Relaxed structures: Al2O3

In Al2O3, every Al atom was replaced by Sc, Ga or In. Each began in the structure of Al2O3, and the atoms and the lattice relaxed within its symmetry.

Sc2O3 (R3m), relaxed in PBE (VASP):
{"group": "R3m", "cell": {"a": 3.421, "c": 18.585}, "sites": [["O", "3a", 0, 0, 0.0346], ["O", "3a", 0, 0, 0.5803], ["O", "3a", 0, 0, 0.8087], ["Sc", "3a", 0, 0, 0.1878], ["Sc", "3a", 0, 0, 0.6915]]}

Ga2O3 (R3m), relaxed in PBE (VASP):
{"group": "R3m", "cell": {"a": 3.19, "c": 18.16}, "sites": [["Ga", "3a", 0, 0, 0.1928], ["Ga", "3a", 0, 0, 0.6929], ["O", "3a", 0, 0, 0.0287], ["O", "3a", 0, 0, 0.5815], ["O", "3a", 0, 0, 0.8071]]}

In2O3 (R3m), relaxed in PBE (VASP):
{"group": "R3m", "cell": {"a": 3.553, "c": 19.183}, "sites": [["In", "3a", 0, 0, 0.3079], ["In", "3a", 0, 0, 0.8101], ["O", "3a", 0, 0, 0.1918], ["O", "3a", 0, 0, 0.421], ["O", "3a", 0, 0, 0.9662]]}

Ga2O3 (R3m), held on the lattice of Al2O3, relaxed in PBE (VASP):
{"group": "R3m", "cell": {"a": 3.035, "c": 17.5}, "sites": [["Ga", "3a", 0, 0, 0.193], ["Ga", "3a", 0, 0, 0.693], ["O", "3a", 0, 0, 0.0287], ["O", "3a", 0, 0, 0.582], ["O", "3a", 0, 0, 0.8062]]}
